Relaxed structures: CuPN2

A uniaxial stress strained CuPN2 along [001]. Positive strain is tensile. The atoms and the rest of the lattice relaxed, so that the only stress is the imposed one.

CuPN2 (I-42d), -1.2% uniaxial strain along [001], relaxed in r2SCAN (our DFT code):
{"group": "I-42d", "cell": {"a": 4.482, "c": 7.599}, "sites": [["Cu", "4a", 0, 0, 0], ["N", "8d", 0.1655, 0.75, 0.625], ["P", "4b", 0, 0, 0.5]]}

CuPN2 (I-42d), -1.2% uniaxial strain along [001], relaxed in PBEsol (our DFT code):
{"group": "I-42d", "cell": {"a": 4.436, "c": 7.672}, "sites": [["Cu", "4a", 0, 0, 0], ["N", "8d", 0.1721, 0.75, 0.625], ["P", "4b", 0, 0, 0.5]]}

CuPN2 (I-42d), -1.2% uniaxial strain along [001], relaxed in LDA (CP2K):
{"group": "I-42d", "cell": {"a": 4.398, "c": 7.643}, "sites": [["Cu", "4a", 0, 0, 0], ["N", "8d", 0.173, 0.75, 0.625], ["P", "4b", 0, 0, 0.5]]}

CuPN2 (I-42d), -2.4% uniaxial strain along [001], relaxed in r2SCAN (our DFT code):
{"group": "I-42d", "cell": {"a": 4.503, "c": 7.507}, "sites": [["Cu", "4a", 0, 0, 0], ["N", "8d", 0.1652, 0.75, 0.625], ["P", "4b", 0, 0, 0.5]]}

CuPN2 (I-42d), -2.4% uniaxial strain along [001], relaxed in LDA (CP2K):
{"group": "I-42d", "cell": {"a": 4.419, "c": 7.55}, "sites": [["Cu", "4a", 0, 0, 0], ["N", "8d", 0.1727, 0.75, 0.625], ["P", "4b", 0, 0, 0.5]]}

CuPN2 (I-42d), -3.6% uniaxial strain along [001], relaxed in r2SCAN (our DFT code):
{"group": "I-42d", "cell": {"a": 4.526, "c": 7.415}, "sites": [["Cu", "4a", 0, 0, 0], ["N", "8d", 0.1648, 0.75, 0.625], ["P", "4b", 0, 0, 0.5]]}

CuPN2 (I-42d), -3.6% uniaxial strain along [001], relaxed in PBEsol (our DFT code):
{"group": "I-42d", "cell": {"a": 4.479, "c": 7.486}, "sites": [["Cu", "4a", 0, 0, 0], ["N", "8d", 0.1714, 0.75, 0.625], ["P", "4b", 0, 0, 0.5]]}

CuPN2 (I-42d), -3.6% uniaxial strain along [001], relaxed in LDA (CP2K):
{"group": "I-42d", "cell": {"a": 4.44, "c": 7.457}, "sites": [["Cu", "4a", 0, 0, 0], ["N", "8d", 0.1723, 0.75, 0.625], ["P", "4b", 0, 0, 0.5]]}

CuPN2 (I-42d), -3.6% uniaxial strain along [001], other dimensions held, relaxed in r2SCAN (our DFT code):
{"group": "I-42d", "cell": {"a": 4.461, "c": 7.415}, "sites": [["Cu", "4a", 0, 0, 0], ["N", "8d", 0.168, 0.75, 0.625], ["P", "4b", 0, 0, 0.5]]}

CuPN2 (I-42d), -3.6% uniaxial strain along [001], other dimensions held, relaxed in PBEsol (our DFT code):
{"group": "I-42d", "cell": {"a": 4.416, "c": 7.486}, "sites": [["Cu", "4a", 0, 0, 0], ["N", "8d", 0.1743, 0.75, 0.625], ["P", "4b", 0, 0, 0.5]]}

CuPN2 (I-42d), -3.6% uniaxial strain along [001], other dimensions held, relaxed in LDA (CP2K):
{"group": "I-42d", "cell": {"a": 4.378, "c": 7.457}, "sites": [["Cu", "4a", 0, 0, 0], ["N", "8d", 0.1749, 0.75, 0.625], ["P", "4b", 0, 0, 0.5]]}
